Relaxed structures: BaZrSe3

In BaZrSe3, every Se atom was replaced by S or Te. Each began in the structure of BaZrSe3, and the atoms and the lattice relaxed within its symmetry.

BaZrSe3 (P63/mmc), unstable to distortion according to a learned potential, relaxed in PBEsol (CP2K):
{"group": "P6_3/mmc", "cell": {"a": 7.134, "c": 6.35}, "sites": [["Ba", "2d", "1/3", "2/3", 0.75], ["Se", "6h", 0.1757, 0.3513, 0.25], ["Zr", "2a", 0, 0, 0]]}

BaZrS3 (P63/mmc), unstable to distortion according to a learned potential, relaxed in PBEsol (CP2K):
{"group": "P6_3/mmc", "cell": {"a": 6.823, "c": 6.182}, "sites": [["Ba", "2d", "1/3", "2/3", 0.75], ["S", "6h", 0.172, 0.3441, 0.25], ["Zr", "2a", 0, 0, 0]]}

BaZrTe3 (P63/mmc), unstable to distortion according to a learned potential, relaxed in PBEsol (CP2K):
{"group": "P6_3/mmc", "cell": {"a": 7.715, "c": 6.582}, "sites": [["Ba", "2d", "1/3", "2/3", 0.75], ["Te", "6h", 0.178, 0.356, 0.25], ["Zr", "2a", 0, 0, 0]]}

BaZrS3 (P63/mmc), held on the lattice of BaZrSe3, relaxed in PBEsol (CP2K):
{"group": "P6_3/mmc", "cell": {"a": 7.135, "c": 6.35}, "sites": [["Ba", "2d", "1/3", "2/3", 0.75], ["S", "6h", 0.1648, 0.3295, 0.25], ["Zr", "2a", 0, 0, 0]]}
